Crystal record: CrSO6 (P4/mmm)

This crystal was derived from WMoO6 (P4/mmm; itself made from WO3 by substitution) by replacing W by Cr, then replacing Mo by S.

How was it computed?
Structure relaxed by r2SCAN in the program VASP. Relaxed separately: PBEsol (VASP) and the machine-learned potential CHGNet 0.3.0.

Computing times, on virtual CPUs of a shared Intel Xeon server
Method | k-points | One run
r2SCAN (VASP) | 10×10×5 | not given
r2SCAN (GPAW) | 10×10×5 | 7.8 min on 8 CPUs
PBEsol (VASP) | 10×10×5 | not given
LAK (VASP) | 10×10×5 | not given
HSE06 (VASP) | 6×6×3 | not given
CHGNet 0.3.0 | n/a | under 1 s on 1 CPU
One run is the wall time to compute the 8-atom cell from scratch, at fixed geometry with those k-points, plus any analysis of its bands, orbitals and charges, which differs between methods.

A machine-learned potential finds that this structure, once disturbed, distorts and gains at least 636 meV per atom. r2SCAN tends to overstate a metal's moments. The formation energy's elemental references include the S8 molecule. The density of states is a broadened average over interpolated bands, and can be 20% or more from the value at the Fermi level itself. The spins were started parallel, and another order may lie lower.

Where are the atoms?
Tetragonal, P4/mmm (No. 123), with a = 3.516 Å, c = 6.956 Å
O 2f (0, 1/2, 0), 2g (0, 0, 0.284), 2e (0, 1/2, 1/2)
S 1b (0, 0, 1/2)
Cr 1a (0, 0, 0)

What does the calculation predict?
Formation energy (eV/atom): r2SCAN gives −0.610
Spin moment per atom (μB): r2SCAN gives 0.26, PBEsol gives 0.16
Volume per atom (Å³): r2SCAN gives 10.75, CHGNet 0.3.0 gives 11.25
Bulk modulus (GPa): CHGNet 0.3.0 gives 106
Density of states at E_F (states/eV per atom): r2SCAN gives 0.29, PBEsol gives 0.53

It has no band gap in r2SCAN, and the states at the Fermi level are mainly O p and Cr d.

What is known of its stability?
At 0 K, CHGNet 0.3.0 finds it unstable, with imaginary vibration at the zone centre (down to 597i cm⁻¹).